Relaxed structures: YSc2InN4

One point defect at a time was put into YSc2InN4: Y vacancy; Sc-on-Y antisite. The perfect cell has 32 atoms. Its lattice was held, and the atoms relaxed.

A neutral Sc-on-Y antisite in YSc2InN4 (R3m), 32-atom cell, relaxed in PBE (Quantum ESPRESSO):
{"group": "R3m", "cell": {"a": 6.627, "c": 31.979}, "sites": [["In", "3a", 0, 0, 0.998], ["In", "9b", 0.168, 0.336, 0.3321], ["N", "3a", 0, 0, 0.1286], ["N", "3a", 0, 0, 0.3734], ["N", "3a", 0, 0, 0.621], ["N", "3a", 0, 0, 0.8756], ["N", "9b", 0.0005, 0.5002, 0.6211], ["N", "9b", 0.0089, 0.5044, 0.3748], ["N", "9b", 0.1679, 0.3358, 0.2085], ["N", "9b", 0.1716, 0.3432, 0.4608], ["Sc", "3a", 0, 0, 0.2501], ["Sc", "3a", 0, 0, 0.503], ["Sc", "3a", 0, 0, 0.7526], ["Sc", "9b", 0.0017, 0.5009, 0.502], ["Sc", "9b", 0.1667, 0.3335, 0.5831], ["Y", "9b", 0.0004, 0.5002, 0.7503]]}
